Tetragonal TaCoRh6 from first principles

This crystal was modelled from TaFeRh6 (P4/mmm) by replacing Fe by Co.

The geometry is from PBEsol (GPAW, 650 eV cutoff) under symmetry constraints. Single-point runs followed with the hybrid HSE06 (VASP). Values from the machine-learned potential SevenNet-l3i5 and r2SCAN (VASP) follow a separate relaxation.

Computing times, on virtual CPUs of a shared Intel Xeon server
Method | k-points | One run
PBEsol (GPAW) | 7×7×9 | 2.8 min on 8 CPUs
r2SCAN (VASP) | 7×7×9 | not given
mBEEF (VASP) | 7×7×9 | not given
HSE06 (VASP) | 6×6×8 | not given
SevenNet-l3i5 | n/a | under 1 s on 1 CPU
PBEsol+DMFT (w2dynamics) | 12×8×8 | not given
One run is the wall time to compute the 8-atom cell from scratch, at fixed geometry with those k-points, plus any analysis of its bands, orbitals and charges, which differs between methods. HSE06 (VASP) takes its exact exchange from every second k-point along each axis. DMFT's k-points and times are for primitive cells, which can have fewer atoms, and one run covers its bands and all the iterations of its loop.

HSE06 tends to make a metal's bands too wide and its moments too large, so a GGA is often nearer to measurement. The density of states is a broadened average over interpolated bands, and can be 20% or more from the value at the Fermi level itself. The spins were started parallel, and another order may lie lower.

The crystal is tetragonal (P4/mmm). Its primitive cell in POSCAR format:
TaCoRh6
1.0
5.3866 0 0
0 5.3866 0
0 0 3.7881
Co Rh Ta
1 6 1
Direct
0.5 0.5 0
0 0.5 0
0.5 0 0
0.2555 0.2555 0.5
0.7445 0.7445 0.5
0.7445 0.2555 0.5
0.2555 0.7445 0.5
0 0 0

At 0 K, SevenNet-l3i5 finds no imaginary vibration in a supercell of 64 atoms.

Property | Method and value
Formation energy (eV/atom) | PBEsol gives −0.246, SevenNet-l3i5 gives −0.274, r2SCAN gives −0.281
Spin moment per atom (μB) | PBEsol gives 0.36, HSE06 gives 0.41, r2SCAN gives 0.42
Volume per atom (Å³) | PBEsol gives 13.74, SevenNet-l3i5 gives 14.27, r2SCAN gives 13.94
Bulk modulus (GPa) | SevenNet-l3i5 gives 240
Density of states at E_F (states/eV per atom) | PBEsol gives 1.03, HSE06 gives 0.44, r2SCAN gives 0.83

It has no band gap in PBEsol, and the states at the Fermi level are mainly Rh d and Co d. It has none in HSE06 either. Dynamical mean-field theory (PBEsol+DMFT in w2dynamics; U = 7.3 eV and J = 0.88 eV on Co d; U = 4.5 eV and J = 0.67 eV on Rh d) describes the paramagnet at 600 K. Such results depend on U and J. The paramagnet is a metal whose quasiparticles are damped, so its mass enhancement is rough. It has a mass enhancement of 2.1 and unscreened d moments of up to 1.4 μB.